Relaxed structures: V2Mo5

In V2Mo5, every V atom was replaced by Cr, Nb or Ta. Each began in the structure of V2Mo5, and the atoms and the lattice relaxed within its symmetry.

V2Mo5 (C2/m), relaxed in PBEsol (our DFT code):
{"group": "C2/m", "cell": {"a": 9.735, "b": 3.083, "c": 6.883, "beta": 98.07}, "sites": [["Mo", "2a", 0, 0, 0], ["Mo", "4i", 0.1416, 0, 0.4299], ["Mo", "4i", 0.2145, 0.5, 0.1437], ["V", "4i", 0.0707, 0.5, 0.7129]]}

V2Mo5 (C2/m), relaxed in OFR2 (VASP):
{"group": "C2/m", "cell": {"a": 9.764, "b": 3.093, "c": 6.904, "beta": 98.04}, "sites": [["Mo", "2a", 0, 0, 0], ["Mo", "4i", 0.1417, 0, 0.4298], ["Mo", "4i", 0.2144, 0.5, 0.1436], ["V", "4i", 0.0707, 0.5, 0.7128]]}

V2Mo5 (C2/m), relaxed in r2SCAN+rVV10 (our DFT code):
{"group": "C2/m", "cell": {"a": 9.775, "b": 3.097, "c": 6.912, "beta": 98.02}, "sites": [["Mo", "2a", 0, 0, 0], ["Mo", "4i", 0.1417, 0, 0.4298], ["Mo", "4i", 0.2142, 0.5, 0.1435], ["V", "4i", 0.0707, 0.5, 0.7127]]}

V2Mo5 (C2/m), relaxed in HSE06 (our DFT code):
{"group": "C2/m", "cell": {"a": 9.756, "b": 3.086, "c": 6.882, "beta": 97.89}, "sites": [["Mo", "2a", 0, 0, 0], ["Mo", "4i", 0.1416, 0, 0.4299], ["Mo", "4i", 0.2143, 0.5, 0.1436], ["V", "4i", 0.0708, 0.5, 0.7128]]}

Cr2Mo5 (C2/m), relaxed in PBEsol (our DFT code):
{"group": "C2/m", "cell": {"a": 9.642, "b": 3.052, "c": 6.832, "beta": 98.22}, "sites": [["Cr", "4i", 0.071, 0.5, 0.7118], ["Mo", "2a", 0, 0, 0], ["Mo", "4i", 0.1389, 0, 0.431], ["Mo", "4i", 0.2158, 0.5, 0.1448]]}

Cr2Mo5 (C2/m), relaxed in r2SCAN+rVV10 (our DFT code):
{"group": "C2/m", "cell": {"a": 9.686, "b": 3.065, "c": 6.86, "beta": 98.25}, "sites": [["Cr", "4i", 0.0711, 0.5, 0.7118], ["Mo", "2a", 0, 0, 0], ["Mo", "4i", 0.1385, 0, 0.4311], ["Mo", "4i", 0.2159, 0.5, 0.1447]]}

Cr2Mo5 (C2/m), relaxed in HSE06 (our DFT code):
{"group": "C2/m", "cell": {"a": 9.656, "b": 3.058, "c": 6.849, "beta": 98.47}, "sites": [["Cr", "4i", 0.0709, 0.5, 0.7117], ["Mo", "2a", 0, 0, 0], ["Mo", "4i", 0.1373, 0, 0.4313], ["Mo", "4i", 0.2165, 0.5, 0.1446]]}

Nb2Mo5 (C2/m), relaxed in r2SCAN+rVV10 (our DFT code):
{"group": "C2/m", "cell": {"a": 10.087, "b": 3.181, "c": 7.109, "beta": 98.12}, "sites": [["Mo", "2a", 0, 0, 0], ["Mo", "4i", 0.1467, 0, 0.4271], ["Mo", "4i", 0.2121, 0.5, 0.1412], ["Nb", "4i", 0.0707, 0.5, 0.7151]]}

Ta2Mo5 (C2/m), relaxed in OFR2 (VASP):
{"group": "C2/m", "cell": {"a": 10.064, "b": 3.176, "c": 7.095, "beta": 98.07}, "sites": [["Mo", "2a", 0, 0, 0], ["Mo", "4i", 0.1468, 0, 0.427], ["Mo", "4i", 0.2114, 0.5, 0.1404], ["Ta", "4i", 0.0709, 0.5, 0.714]]}

Ta2Mo5 (C2/m), relaxed in r2SCAN+rVV10 (our DFT code):
{"group": "C2/m", "cell": {"a": 10.081, "b": 3.18, "c": 7.103, "beta": 98.05}, "sites": [["Mo", "2a", 0, 0, 0], ["Mo", "4i", 0.1469, 0, 0.427], ["Mo", "4i", 0.2113, 0.5, 0.1403], ["Ta", "4i", 0.0708, 0.5, 0.714]]}

Ta2Mo5 (C2/m), held on the lattice of V2Mo5, relaxed in r2SCAN (our DFT code):
{"group": "C2/m", "cell": {"a": 9.798, "b": 3.105, "c": 6.927, "beta": 98.0}, "sites": [["Mo", "2a", 0, 0, 0], ["Mo", "4i", 0.1464, 0, 0.4271], ["Mo", "4i", 0.2117, 0.5, 0.1406], ["Ta", "4i", 0.0709, 0.5, 0.7141]]}

Ta2Mo5 (C2/m), held on the lattice of V2Mo5, relaxed in PBEsol (our DFT code):
{"group": "C2/m", "cell": {"a": 9.735, "b": 3.083, "c": 6.883, "beta": 98.07}, "sites": [["Mo", "2a", 0, 0, 0], ["Mo", "4i", 0.1461, 0, 0.4272], ["Mo", "4i", 0.2119, 0.5, 0.141], ["Ta", "4i", 0.0711, 0.5, 0.7143]]}

Ta2Mo5 (C2/m), held on the lattice of V2Mo5, relaxed in r2SCAN+rVV10 (our DFT code):
{"group": "C2/m", "cell": {"a": 9.775, "b": 3.097, "c": 6.912, "beta": 98.03}, "sites": [["Mo", "2a", 0, 0, 0], ["Mo", "4i", 0.1463, 0, 0.4272], ["Mo", "4i", 0.2117, 0.5, 0.1407], ["Ta", "4i", 0.071, 0.5, 0.7141]]}

Ta2Mo5 (C2/m), held on the lattice of V2Mo5, relaxed in HSE06 (our DFT code):
{"group": "C2/m", "cell": {"a": 9.755, "b": 3.086, "c": 6.883, "beta": 97.9}, "sites": [["Mo", "2a", 0, 0, 0], ["Mo", "4i", 0.147, 0, 0.4268], ["Mo", "4i", 0.2114, 0.5, 0.1404], ["Ta", "4i", 0.0709, 0.5, 0.7141]]}
